Relaxed structures: LaCuOS

Films of LaCuOS with (11-20) faces were cut to different thicknesses. Each has the bulk's composition, and bare surfaces. Indices refer to the conventional cell of the ordered crystal (P-6m2). The in-plane lattice was held at the bulk's, and all atoms relaxed.

LaCuOS (P-6m2), relaxed in PBE (Quantum ESPRESSO):
{"group": "P-6m2", "cell": {"a": 4.015, "c": 5.881}, "sites": [["Cu", "1a", 0, 0, 0], ["La", "1f", "2/3", "1/3", 0.5], ["O", "1b", 0, 0, 0.5], ["S", "1e", "2/3", "1/3", 0]]}

The (11-20) surface of LaCuOS (P-6m2), 4.0 Å film, relaxed in PBE (Quantum ESPRESSO):
8
Lattice="5.8791 0 0 0 6.9534 0 0 0 15.0061" pbc="T T F"
S 3.291 5.652 6.151
La 0.352 5.507 6.363
O 0.352 3.496 7.085
Cu 3.291 0.41 7.534
Cu 3.291 3.887 7.472
O 0.352 0.02 7.921
La 0.352 2.031 8.643
S 3.291 2.175 8.855

The (11-20) surface of LaCuOS (P-6m2), 6.0 Å film, relaxed in PBE (Quantum ESPRESSO):
12
Lattice="5.8791 0 0 0 6.9534 0 0 0 17.0123" pbc="T T F"
S 3.291 5.948 6.265
La 0.352 5.634 6.488
O 0.352 3.577 6.783
Cu 3.291 3.978 7.235
La 0.352 2.189 8.506
S 3.291 2.161 8.506
Cu 3.291 6.343 8.506
O 0.352 6.66 8.506
Cu 3.291 3.978 9.777
O 0.352 3.577 10.229
La 0.352 5.634 10.525
S 3.291 5.948 10.748

The (11-20) surface of LaCuOS (P-6m2), 8.0 Å film, relaxed in PBE (Quantum ESPRESSO):
16
Lattice="5.8791 0 0 0 6.9534 0 0 0 19.0184" pbc="T T F"
S 3.291 5.696 6.102
La 0.352 5.583 6.403
Cu 3.291 3.927 7.396
O 0.352 0.016 8.029
O 0.352 4.185 8.007
Cu 3.291 6.497 8.26
S 3.291 2.119 8.644
La 0.352 2.108 8.997
La 0.352 5.585 10.022
S 3.291 5.596 10.374
Cu 3.291 3.02 10.758
O 0.352 0.708 11.012
O 0.352 3.493 10.989
Cu 3.291 0.451 11.622
La 0.352 2.107 12.615
S 3.291 2.219 12.916
